Relaxed structures: BeCd3Te4

In BeCd3Te4, every Te atom was replaced by S or Se. Each began in the structure of BeCd3Te4, and the atoms and the lattice relaxed within its symmetry.

BeCd3Te4 (I-42m), relaxed in N12 (VASP):
{"group": "I-42m", "cell": {"a": 6.283, "c": 12.481}, "sites": [["Be", "2b", 0, 0, 0.5], ["Cd", "2a", 0, 0, 0], ["Cd", "4d", 0, 0.5, 0.25], ["Te", "8i", 0.2231, 0.2231, 0.6138]]}

BeCd3S4 (I-42m), relaxed in N12 (VASP):
{"group": "I-42m", "cell": {"a": 5.574, "c": 11.011}, "sites": [["Be", "2b", 0, 0, 0.5], ["Cd", "2a", 0, 0, 0], ["Cd", "4d", 0, 0.5, 0.25], ["S", "8i", 0.2173, 0.2173, 0.6108]]}

BeCd3Se4 (I-42m), relaxed in r2SCAN (our DFT code):
{"group": "I-42m", "cell": {"a": 5.896, "c": 11.669}, "sites": [["Be", "2b", 0, 0, 0.5], ["Cd", "2a", 0, 0, 0], ["Cd", "4d", 0, 0.5, 0.25], ["Se", "8i", 0.2207, 0.2207, 0.6124]]}

BeCd3Se4 (I-42m), relaxed in PBEsol (our DFT code):
{"group": "I-42m", "cell": {"a": 5.844, "c": 11.587}, "sites": [["Be", "2b", 0, 0, 0.5], ["Cd", "2a", 0, 0, 0], ["Cd", "4d", 0, 0.5, 0.25], ["Se", "8i", 0.2208, 0.2208, 0.6124]]}

BeCd3Se4 (I-42m), relaxed in N12 (VASP):
{"group": "I-42m", "cell": {"a": 5.855, "c": 11.595}, "sites": [["Be", "2b", 0, 0, 0.5], ["Cd", "2a", 0, 0, 0], ["Cd", "4d", 0, 0.5, 0.25], ["Se", "8i", 0.2193, 0.2193, 0.6119]]}
